Ti2TaNbC4 (Pmmm)

The starting structure is that of TaC (Fm-3m), with 1/2 of the Ta replaced by Ti and 1/4 of the Ta replaced by Nb in one ordered arrangement.

Method
Our DFT code relaxed the cell in r2SCAN, with our DFT code's soft PAW datasets, plane waves to 500 eV, Gaussian smearing of 0.1 eV. A copy was also relaxed with the hybrid HSE06 (our DFT code).

Computing times, on virtual CPUs of a shared AMD EPYC server
Method | k-points | One run
r2SCAN (our DFT code) | 12×9×6 | 46 s on 1 CPU
r2SCAN (VASP) | 12×9×6 | not given
r2SCAN+SOC (our DFT code) | 12×9×6 | 57 s on 2 CPUs
HSE06 (our DFT code) | 10×7×5 | 32 s on 4 CPUs
PBEsol+DMFT (w2dynamics) | 14×10×6 | not given
One run is the wall time to compute the 8-atom cell from scratch, at fixed geometry with those k-points, plus any analysis of its bands, orbitals and charges, which differs between methods. DMFT's k-points and times are for primitive cells, which can have fewer atoms, and one run covers its bands and all the iterations of its loop.

The formation energy's elemental references include diamond-cubic C. HSE06 tends to make a metal's bands too wide and its moments too large, so a GGA is often nearer to measurement.

Structure
data_Ti2TaNbC4
_symmetry_space_group_name_H-M 'Pmmm'
_symmetry_Int_Tables_number 47
_cell_length_a 3.118
_cell_length_b 4.399
_cell_length_c 6.239
_cell_angle_alpha 90
_cell_angle_beta 90
_cell_angle_gamma 90
loop_
_atom_site_label
_atom_site_fract_x
_atom_site_fract_y
_atom_site_fract_z
C1 0 0.5 0.2476
C2 0.5 0 0
C3 0.5 0 0.5
Ti1 0 0 0.251
Nb1 0.5 0.5 0.5
Ta1 0.5 0.5 0

Stability
At 0 K, PBEsol in our DFT code finds no imaginary vibration in a supercell of 192 atoms.

Properties
Property | r2SCAN | HSE06
Formation energy (eV/atom) | −0.932 | −0.924
Volume per atom (Å³) | 10.70 | 10.53

It has no band gap in r2SCAN. It has none in HSE06 either. Dynamical mean-field theory (PBEsol+DMFT in w2dynamics; U = 3 eV and J = 0.48 eV on Nb d; U = 3.7 eV and J = 0.57 eV on Ti d) describes the paramagnet at 600 K. Such results depend on U and J. The paramagnet is a Fermi liquid. It has a mass enhancement of 1.1 and no large unscreened d moment.